Tetragonal Sc4HfNi5 from first principles

The starting structure is a calculated one from the Alexandria database (agm003644325).

Our DFT code relaxed the cell in r2SCAN, with our DFT code's soft PAW datasets, plane waves to 500 eV, Gaussian smearing of 0.1 eV. That geometry also served for the hybrid HSE06 (our DFT code). A copy was also relaxed with PBEsol (our DFT code) and the machine-learned potential MACE-MPA-0.

Computing times, on virtual CPUs of a shared AMD EPYC server
Method | k-points | One run
r2SCAN (our DFT code) | 11×11×2 | 64 s on 1 CPU
r2SCAN (VASP) | 11×11×2 | not given
PBEsol (our DFT code) | 11×11×2 | 49 s on 1 CPU
r2SCAN (our DFT code, second run) | 11×11×2 | 39 s on 1 CPU
HSE06 (our DFT code) | 10×10×2 | 54 s on 6 CPUs
MACE-MPA-0 | n/a | under 1 s on 1 CPU
One run is the wall time to compute the 10-atom cell from scratch, at fixed geometry with those k-points, plus any analysis of its bands, orbitals and charges, which differs between methods.

The properties listed below are for a state with no moment on Ni. HSE06 tends to make a metal's bands too wide and its moments too large, so a GGA is often nearer to measurement. The density of states is a broadened average over interpolated bands, and can be 20% or more from the value at the Fermi level itself.

The crystal is tetragonal (P4/mmm). Its primitive cell in fractional coordinates:
a, b, c = 3.143, 3.143, 15.887 Å; α, β, γ = 90°, 90°, 90°
Sc 0 0 0.2016
Sc 0 0 0.7984
Sc 0 0 0.4005
Sc 0 0 0.5995
Ni 0.5 0.5 0.5
Ni 0.5 0.5 0.0932
Ni 0.5 0.5 0.9068
Ni 0.5 0.5 0.3009
Ni 0.5 0.5 0.6991
Hf 0 0 0

Property | Method and value
Formation energy (eV/atom) | r2SCAN gives −0.472, PBEsol gives −0.487, MACE-MPA-0 gives −0.492
Volume per atom (Å³) | r2SCAN gives 15.70, PBEsol gives 15.35, MACE-MPA-0 gives 16.13
Bulk modulus (GPa) | PBEsol gives 124, MACE-MPA-0 gives 109
Density of states at E_F (states/eV per atom) | r2SCAN gives 0.70, HSE06 gives 0.55, PBEsol gives 0.75
Shear modulus (GPa) | PBEsol gives 53, MACE-MPA-0 gives 46
Debye temperature from elasticity (K) | PBEsol gives 366, MACE-MPA-0 gives 344

It has no band gap in r2SCAN, and the states at the Fermi level are mainly Ni d and Sc d. It has none in HSE06 either.

At 0 K, PBEsol finds no imaginary vibration at the zone centre.